Relaxed structures: GaAl2Sb3

In GaAl2Sb3, every Sb atom was replaced by As or Bi. Each began in the structure of GaAl2Sb3, and the atoms and the lattice relaxed within its symmetry.

GaAl2Sb3 (P3m1), relaxed in optPBE-vdW (VASP):
{"group": "P3m1", "cell": {"a": 4.4, "c": 21.789}, "sites": [["Al", "1b", "1/3", "2/3", 0.0002], ["Al", "1b", "1/3", "2/3", 0.3339], ["Al", "1c", "2/3", "1/3", 0.1672], ["Al", "1c", "2/3", "1/3", 0.5005], ["Ga", "1b", "1/3", "2/3", 0.6674], ["Ga", "1c", "2/3", "1/3", 0.8338], ["Sb", "1b", "1/3", "2/3", 0.1249], ["Sb", "1b", "1/3", "2/3", 0.4584], ["Sb", "1b", "1/3", "2/3", 0.7918], ["Sb", "1c", "2/3", "1/3", 0.2917], ["Sb", "1c", "2/3", "1/3", 0.6252], ["Sb", "1c", "2/3", "1/3", 0.9583]]}

GaAl2Sb3 (P3m1), relaxed in WC (SIESTA):
{"group": "P3m1", "cell": {"a": 4.356, "c": 21.518}, "sites": [["Al", "1b", "1/3", "2/3", 0.334], ["Al", "1b", "1/3", "2/3", 0.9996], ["Al", "1c", "2/3", "1/3", 0.1669], ["Al", "1c", "2/3", "1/3", 0.501], ["Ga", "1b", "1/3", "2/3", 0.6677], ["Ga", "1c", "2/3", "1/3", 0.8334], ["Sb", "1b", "1/3", "2/3", 0.1246], ["Sb", "1b", "1/3", "2/3", 0.4589], ["Sb", "1b", "1/3", "2/3", 0.7919], ["Sb", "1c", "2/3", "1/3", 0.2917], ["Sb", "1c", "2/3", "1/3", 0.626], ["Sb", "1c", "2/3", "1/3", 0.9576]]}

GaAl2As3 (P3m1), relaxed in rSCAN (VASP):
{"group": "P3m1", "cell": {"a": 4.0, "c": 19.774}, "sites": [["Al", "1b", "1/3", "2/3", 0.0003], ["Al", "1b", "1/3", "2/3", 0.3337], ["Al", "1c", "2/3", "1/3", 0.167], ["Al", "1c", "2/3", "1/3", 0.5002], ["As", "1b", "1/3", "2/3", 0.1251], ["As", "1b", "1/3", "2/3", 0.4583], ["As", "1b", "1/3", "2/3", 0.792], ["As", "1c", "2/3", "1/3", 0.2917], ["As", "1c", "2/3", "1/3", 0.6249], ["As", "1c", "2/3", "1/3", 0.9588], ["Ga", "1b", "1/3", "2/3", 0.6674], ["Ga", "1c", "2/3", "1/3", 0.8341]]}

GaAl2As3 (P3m1), relaxed in WC (SIESTA):
{"group": "P3m1", "cell": {"a": 4.027, "c": 19.871}, "sites": [["Al", "1b", "1/3", "2/3", 0.0002], ["Al", "1b", "1/3", "2/3", 0.3337], ["Al", "1c", "2/3", "1/3", 0.167], ["Al", "1c", "2/3", "1/3", 0.5002], ["As", "1b", "1/3", "2/3", 0.125], ["As", "1b", "1/3", "2/3", 0.4585], ["As", "1b", "1/3", "2/3", 0.792], ["As", "1c", "2/3", "1/3", 0.2918], ["As", "1c", "2/3", "1/3", 0.6251], ["As", "1c", "2/3", "1/3", 0.9587], ["Ga", "1b", "1/3", "2/3", 0.6673], ["Ga", "1c", "2/3", "1/3", 0.834]]}

GaAl2Bi3 (P3m1), relaxed in r2SCAN (VASP):
{"group": "P3m1", "cell": {"a": 4.483, "c": 22.182}, "sites": [["Al", "1b", "1/3", "2/3", 0.0001], ["Al", "1b", "1/3", "2/3", 0.3339], ["Al", "1c", "2/3", "1/3", 0.1671], ["Al", "1c", "2/3", "1/3", 0.5006], ["Bi", "1b", "1/3", "2/3", 0.1248], ["Bi", "1b", "1/3", "2/3", 0.4584], ["Bi", "1b", "1/3", "2/3", 0.7919], ["Bi", "1c", "2/3", "1/3", 0.2917], ["Bi", "1c", "2/3", "1/3", 0.6255], ["Bi", "1c", "2/3", "1/3", 0.9581], ["Ga", "1b", "1/3", "2/3", 0.6676], ["Ga", "1c", "2/3", "1/3", 0.8337]]}

GaAl2Bi3 (P3m1), relaxed in PBEsol (GPAW):
{"group": "P3m1", "cell": {"a": 4.472, "c": 22.086}, "sites": [["Al", "1b", "1/3", "2/3", 0.334], ["Al", "1b", "1/3", "2/3", 0.9997], ["Al", "1c", "2/3", "1/3", 0.1669], ["Al", "1c", "2/3", "1/3", 0.5011], ["Bi", "1b", "1/3", "2/3", 0.1246], ["Bi", "1b", "1/3", "2/3", 0.4588], ["Bi", "1b", "1/3", "2/3", 0.792], ["Bi", "1c", "2/3", "1/3", 0.2917], ["Bi", "1c", "2/3", "1/3", 0.6261], ["Bi", "1c", "2/3", "1/3", 0.9575], ["Ga", "1b", "1/3", "2/3", 0.6677], ["Ga", "1c", "2/3", "1/3", 0.8332]]}

GaAl2Bi3 (P3m1), relaxed in optPBE-vdW (VASP):
{"group": "P3m1", "cell": {"a": 4.551, "c": 22.52}, "sites": [["Al", "1b", "1/3", "2/3", 0.0006], ["Al", "1b", "1/3", "2/3", 0.3337], ["Al", "1c", "2/3", "1/3", 0.1673], ["Al", "1c", "2/3", "1/3", 0.5001], ["Bi", "1b", "1/3", "2/3", 0.1252], ["Bi", "1b", "1/3", "2/3", 0.4581], ["Bi", "1b", "1/3", "2/3", 0.792], ["Bi", "1c", "2/3", "1/3", 0.2917], ["Bi", "1c", "2/3", "1/3", 0.6248], ["Bi", "1c", "2/3", "1/3", 0.9587], ["Ga", "1b", "1/3", "2/3", 0.6673], ["Ga", "1c", "2/3", "1/3", 0.834]]}

GaAl2Bi3 (P3m1), relaxed in rSCAN (VASP):
{"group": "P3m1", "cell": {"a": 4.489, "c": 22.231}, "sites": [["Al", "1b", "1/3", "2/3", 0.0001], ["Al", "1b", "1/3", "2/3", 0.333], ["Al", "1c", "2/3", "1/3", 0.1664], ["Al", "1c", "2/3", "1/3", 0.5002], ["Bi", "1b", "1/3", "2/3", 0.1244], ["Bi", "1b", "1/3", "2/3", 0.4577], ["Bi", "1b", "1/3", "2/3", 0.7928], ["Bi", "1c", "2/3", "1/3", 0.2907], ["Bi", "1c", "2/3", "1/3", 0.6255], ["Bi", "1c", "2/3", "1/3", 0.9588], ["Ga", "1b", "1/3", "2/3", 0.6686], ["Ga", "1c", "2/3", "1/3", 0.8352]]}

GaAl2Bi3 (P3m1), relaxed in WC (SIESTA):
{"group": "P3m1", "cell": {"a": 4.504, "c": 22.23}, "sites": [["Al", "1b", "1/3", "2/3", 0.334], ["Al", "1b", "1/3", "2/3", 0.9998], ["Al", "1c", "2/3", "1/3", 0.167], ["Al", "1c", "2/3", "1/3", 0.5009], ["Bi", "1b", "1/3", "2/3", 0.1247], ["Bi", "1b", "1/3", "2/3", 0.4587], ["Bi", "1b", "1/3", "2/3", 0.792], ["Bi", "1c", "2/3", "1/3", 0.2917], ["Bi", "1c", "2/3", "1/3", 0.6259], ["Bi", "1c", "2/3", "1/3", 0.9578], ["Ga", "1b", "1/3", "2/3", 0.6676], ["Ga", "1c", "2/3", "1/3", 0.8334]]}

GaAl2Bi3 (P3m1), held on the lattice of GaAl2Sb3, relaxed in rSCAN (VASP):
{"group": "P3m1", "cell": {"a": 4.348, "c": 21.498}, "sites": [["Al", "1b", "1/3", "2/3", 0.0002], ["Al", "1b", "1/3", "2/3", 0.3339], ["Al", "1c", "2/3", "1/3", 0.1672], ["Al", "1c", "2/3", "1/3", 0.5006], ["Bi", "1b", "1/3", "2/3", 0.1248], ["Bi", "1b", "1/3", "2/3", 0.4584], ["Bi", "1b", "1/3", "2/3", 0.7918], ["Bi", "1c", "2/3", "1/3", 0.2917], ["Bi", "1c", "2/3", "1/3", 0.6253], ["Bi", "1c", "2/3", "1/3", 0.9581], ["Ga", "1b", "1/3", "2/3", 0.6675], ["Ga", "1c", "2/3", "1/3", 0.8338]]}

GaAl2Bi3 (P3m1), held on the lattice of GaAl2Sb3, relaxed in WC (SIESTA):
{"group": "P3m1", "cell": {"a": 4.356, "c": 21.518}, "sites": [["Al", "1b", "1/3", "2/3", 0.3341], ["Al", "1b", "1/3", "2/3", 0.9998], ["Al", "1c", "2/3", "1/3", 0.167], ["Al", "1c", "2/3", "1/3", 0.5011], ["Bi", "1b", "1/3", "2/3", 0.1245], ["Bi", "1b", "1/3", "2/3", 0.4587], ["Bi", "1b", "1/3", "2/3", 0.792], ["Bi", "1c", "2/3", "1/3", 0.2916], ["Bi", "1c", "2/3", "1/3", 0.6259], ["Bi", "1c", "2/3", "1/3", 0.9576], ["Ga", "1b", "1/3", "2/3", 0.6677], ["Ga", "1c", "2/3", "1/3", 0.8334]]}
